Trigonal ScAgS2 from first principles

This crystal was built from ScAgSe2 (P-3m1) by replacing Se by S.

How was it computed?
The geometry is from r2SCAN (VASP, 450 eV cutoff) under symmetry constraints. Single-point runs followed with the hybrid HSE06 (VASP). Values from PBEsol (VASP) follow a separate relaxation.

Computing times, on virtual CPUs of a shared AMD EPYC server
Method | k-points | One run
r2SCAN (VASP) | 9×9×5 | 1.9 min on 1 CPU
PBEsol (VASP) | 9×9×5 | 29 s on 1 CPU
r2SCAN+rVV10 (VASP) | 9×9×5 | 1.9 min on 1 CPU
PBE0 (VASP) | 5×5×3 | 8.5 min on 2 CPUs
HSE06 (VASP) | 5×5×3 | 12 min on 2 CPUs
RPA@r2SCAN (VASP) | n/a | 33 min on 8 CPUs
One run is the wall time to compute the 4-atom cell from scratch, at fixed geometry with those k-points, plus any analysis of its bands, orbitals and charges, which differs between methods. Semilocal runs correct the energies, forces and stresses of HSE06 (VASP) for a coarse k-mesh, and a single run's time leaves them out. The RPA's time for a cell covers about twenty starts of its program, on the primitive cell and several k-meshes, which count as one run.

A machine-learned potential finds that this structure, once disturbed, distorts and gains at least 21 meV per atom. The formation energy's elemental references include the S8 molecule. The HSE06 k-mesh is coarse, which can put its gap about 0.05 eV off.

What does the calculation predict?
Band gap (eV): r2SCAN gives 1.27, HSE06 gives 1.93, PBEsol gives 0.65
Formation energy (eV/atom): r2SCAN gives −1.432, PBEsol gives −1.254
Volume per atom (Å³): r2SCAN gives 19.28, PBEsol gives 18.35
Bulk modulus (GPa): PBEsol gives 85
Harmonic-mean electron mass (m_e): r2SCAN gives 0.535, HSE06 gives 0.555, PBEsol gives 0.363

In r2SCAN the gap is indirect; the valence edge is mainly S p; the conduction edge is mainly Sc d. PBE0 typically makes a semiconductor's gap 0.5 eV too wide. The hybrid PBE0 in the program VASP disagrees on the band gap, giving 2.62 eV.

What is known of its stability?
At 0 K, PBEsol finds no imaginary vibration at the zone centre. The RPA's numerical error is about 5 meV per atom in a crystal with a clear gap and 15 in one without, or at times three times that, so it doesn't resolve smaller differences. In RPA@r2SCAN (VASP), at the r2SCAN geometry, this crystal's formation energy from the elements is −1.476 eV/atom.

Where are the atoms?
{"space_group": "P-3m1 (No. 164)", "abc_angstrom": [3.72, 3.72, 6.433], "angles": [90, 90, 120], "sites": [["Sc", "1b", 0, 0, 0.5], ["S", "2d", 0.3333, 0.6667, 0.2732], ["Ag", "1a", 0, 0, 0]]}